Magnetic moments of Y3Fe8Ga3Sn (P63mc)

The starting structure is that of Y3Co8Sn4 (P63mc), with Co replaced by Fe, and the Sn on one of its sites replaced by Ga.

Method
VASP relaxed the atoms and the lattice in PBE, with PBE PAW potentials (Fe_pv, Ga_d, Y_sv, Sn_d), a 520 eV cutoff, Gaussian smearing of 0.1 eV and 4×4×4 k-points along the computed cell's own vectors. The spins are collinear and spin–orbit coupling is left out, so no moment has an orbital part. An atom's moment is the part within a sphere round it, so the atoms' moments needn't add up to the cell's. In a test, such moments on V to Ni lay typically 0.2 to 0.4 μB from measured ordered moments.

Computing times, on virtual CPUs of a shared Intel Xeon server
Method | k-points | Work | Runs | Total CPU time
PBE (VASP) | 4×4×4 | 1 cell of 30 atoms, relaxed | 5 | 9.1 h
A total includes any relaxation, mostly from another method's geometry, and further runs for band edges, spin states, other properties or references, whose cells and meshes can differ.

The PBE formation energy is against the pure elements, each relaxed by the same method, and has no fitted corrections. In a test on known compounds, such values lay typically 0.05 eV per atom from measured enthalpies, and over 0.18 in one case of ten. It doesn't show whether the crystal is stable against other compounds.

Structure
The crystal is hexagonal (P63mc). Its 30-atom cell in POSCAR format:
Y3Fe8Ga3Sn
1.0
8.7451 0 0
-4.3725 7.5735 0
0 0 7.321
Fe Ga Y Sn
16 6 6 2
Direct
0.2008 0.1004 0.9722
0 0 0.7276
0 0 0.2276
0.3333 0.6667 0.8242
0.6667 0.3333 0.3242
0.1004 0.2008 0.4722
0.8439 0.6879 0.6572
0.1561 0.8439 0.1572
0.6879 0.8439 0.1572
0.3121 0.1561 0.6572
0.8439 0.1561 0.6572
0.1561 0.3121 0.1572
0.8996 0.7992 0.9722
0.1004 0.8996 0.4722
0.7992 0.8996 0.4722
0.8996 0.1004 0.9722
0.8293 0.6587 0.2924
0.1707 0.8293 0.7924
0.6587 0.8293 0.7924
0.3413 0.1707 0.2924
0.8293 0.1707 0.2924
0.1707 0.3413 0.7924
0.4748 0.9496 0.5016
0.5252 0.0504 0.0016
0.4748 0.5252 0.5016
0.0504 0.5252 0.5016
0.9496 0.4748 0.0016
0.5252 0.4748 0.0016
0.6667 0.3333 0.687
0.3333 0.6667 0.187

Spin moments in μB, in the same order of atoms:
PBE: 1.98 1.42 1.42 1.93 1.93 1.98 1.81 1.81 1.81 1.81 1.81 1.81 1.98 1.98 1.98 1.98 −0.09 −0.09 −0.09 −0.09 −0.09 −0.09 −0.26 −0.26 −0.26 −0.26 −0.26 −0.26 −0.06 −0.06

Results
Property | Method and value
Net spin moment of the 30-atom cell | PBE gives 26.23 μB
Formation energy | PBE gives −0.280 eV/atom
Volume | PBE gives 16.16 Å³ per atom

In PBE the state given has parallel spins, and no gap or one of under 0.1 eV. Its spins started with sizes of 3 μB on Fe. The crystal was relaxed from a start with parallel spins. No other order was tried, so the true one is left open. The relaxation kept the symmetry of the atoms and their starting spins. Any distortions of under 0.02 Å were then averaged out.